Orthorhombic KEuPd5Zn5 from first principles

KEuPd5Zn5 was modelled from KEuPd5Cu5 (Cmm2; itself made from SrPd5 by substitution) by replacing Cu by Zn.

Method
We optimised the atoms and lattice with plane-wave PBEsol in VASP, keeping the symmetry. For comparison we relaxed it with revPBE+U (our DFT code; an effective U of 6 eV on Eu f (orthogonalised atomic orbitals)) and the machine-learned potential PET-OMat-S.

Computing times, on virtual CPUs of a shared Intel Xeon (Granite Rapids) server
Method | k-points | One run
PBEsol (VASP) | 6×6×4 | not given
revPBE+U (our DFT code) | 6×6×4 | 2.5 min on 6 CPUs
PET-OMat-S | n/a | under 1 s on 1 CPU
One run is the wall time to compute the 12-atom cell from scratch, at fixed geometry with those k-points, plus any analysis of its bands, orbitals and charges, which differs between methods.

PBEsol: Without U the 4f levels lie too near the Fermi level. revPBE+U: An open 4f shell can settle in one of several states, which need not be the lowest. The spins were started parallel, and another order may lie lower.

Structure
The crystal is orthorhombic (Cmm2). Its primitive cell in fractional coordinates:
a, b, c = 5.489, 5.489, 8.034 Å; α, β, γ = 90°, 90°, 119.01°
K 0 0 0.0003
Zn 0.3294 0.6706 0.9954
Zn 0.5 0.5 0.2484
Zn 0.6706 0.3294 0.9954
Zn 0.3332 0.6668 0.4975
Zn 0.6668 0.3332 0.4975
Pd 0 0.5 0.2509
Pd 0.5 0 0.2509
Pd 0.5 0.5 0.7458
Pd 0 0.5 0.7437
Pd 0.5 0 0.7437
Eu 0 0 0.5306

Stability
At 0 K, PET-OMat-S finds no imaginary vibration in a supercell of 48 atoms.

Properties
Formation energy (eV/atom): PBEsol gives −0.436, PET-OMat-S gives −0.474
Spin moment per atom (μB): PBEsol gives 0.57, revPBE+U gives 0.60
Volume per atom (Å³): PBEsol gives 17.64, revPBE+U gives 19.38, PET-OMat-S gives 18.75
Bulk modulus (GPa): PET-OMat-S gives 78

It has no band gap in PBEsol. r2SCAN in our DFT code has no result, as it didn't converge within the allowed steps.